Monoclinic MgTe2O5 from first principles

This crystal was modelled from CaSe2O5 (C2/c) by replacing Se by Te, then replacing Ca by Mg.

Structure relaxed by PBEsol in the program VASP. Also run on that structure: the hybrid HSE06 (VASP). Relaxed separately: the machine-learned potential SevenNet-l3i5+D3(BJ) and MS1 (VASP).

Computing times, on virtual CPUs of a shared Intel Xeon server
Method | k-points | One run
PBEsol (VASP) | 4×4×5 | not given
MS1 (VASP) | 4×4×5 | not given
r2SCAN (GPAW) | 4×4×5 | 24 min on 8 CPUs
r2SCANh (VASP) | 2×2×3 | not given
HSE06 (VASP) | 2×2×3 | not given
SevenNet-l3i5+D3(BJ) | n/a | under 1 s on 1 CPU
One run is the wall time to compute the 16-atom cell from scratch, at fixed geometry with those k-points, plus any analysis of its bands, orbitals and charges, which differs between methods.

Spin-orbit coupling is left out of the properties listed below, though the crystal holds Te. MS1 is a meta-GGA “made simple”, with one fitted parameter. MS1 typically makes a semiconductor's gap 0.6 eV too narrow.

{"space_group": "C2/c (No. 15)", "abc_angstrom": [8.303, 11.063, 5.201], "angles": [90, 109.8, 90], "sites": [["O", "4e", 0, 0.5897, 0.25], ["O", "8f", 0.15, 0.0566, 0.1528], ["O", "8f", 0.3353, 0.2927, 0.349], ["Mg", "4e", 0, 0.0867, 0.75], ["Te", "8f", 0.1674, 0.6239, 0.0586]]}

Mg has 6 O at 2.07 to 2.18 Å; Te has 4 O at 1.89 to 2.24 Å.

At 0 K, SevenNet-l3i5+D3(BJ) finds no imaginary vibration in a supercell of 32 atoms.

Band gap (eV): PBEsol gives 2.42, HSE06 gives 3.61, MS1 gives 2.82
Formation energy (eV/atom): PBEsol gives −1.569, SevenNet-l3i5+D3(BJ) gives −1.547, MS1 gives −1.566
Volume per atom (Å³): PBEsol gives 14.05, SevenNet-l3i5+D3(BJ) gives 14.07, MS1 gives 14.45
Bulk modulus (GPa): SevenNet-l3i5+D3(BJ) gives 61
Harmonic-mean electron mass (m_e): PBEsol gives 0.593, MS1 gives 0.585
Harmonic-mean hole mass (m_e): MS1 gives 3.60

In PBEsol the gap is indirect; the valence edge is mainly O p.